Ga3B5N5P3 (P3m1)

This crystal was modelled from Al3B5N5P3 (P3m1; itself made from BN by substitution) by replacing Al by Ga.

Structure relaxed by r2SCAN+D3(BJ) in the program VASP.

Computing times, on virtual CPUs of a shared Intel Xeon server
Method | k-points | One run
r2SCAN+D3(BJ) (VASP) | 14×14×1 | 5.2 min on 2 CPUs
r2SCAN+D4 (VASP) | 14×14×1 | 50 min on 1 CPU
One run is the wall time to compute the 16-atom cell from scratch, at fixed geometry with those k-points, plus any analysis of its bands, orbitals and charges, which differs between methods.

A machine-learned potential finds that this structure, once disturbed, distorts and gains at least 308 meV per atom. The formation energy's elemental references include orthorhombic P. The density of states is a broadened average over interpolated bands, and can be 20% or more from the value at the Fermi level itself.

The crystal is trigonal (P3m1). Its primitive cell in extended XYZ format, in Å:
16
Lattice="2.7675 0 0 -1.3837 2.3967 0 0 0 26.3345" pbc="T T T"
B 0 0 25.548
B 0 0 8.259
B 0 1.598 11.348
B 0 0 18.321
B 0 1.598 21.119
N 0 1.598 25.564
N 0 1.598 8.24
N 1.384 0.799 11.007
N 0 1.598 12.896
N 1.384 0.799 15.347
Ga 0 1.598 2.685
Ga 0 0 13.911
Ga 0 1.598 16.473
P 1.384 0.799 4.921
P 0 1.598 19.221
P 1.384 0.799 22.151

Property | r2SCAN+D3(BJ)
Formation energy (eV/atom) | 0.001
Volume per atom (Å³) | 10.92
Density of states within 0.4 eV of E_F (states/eV per atom) | 0.26

It has no band gap in r2SCAN+D3(BJ), and the states at the Fermi level are mainly N p.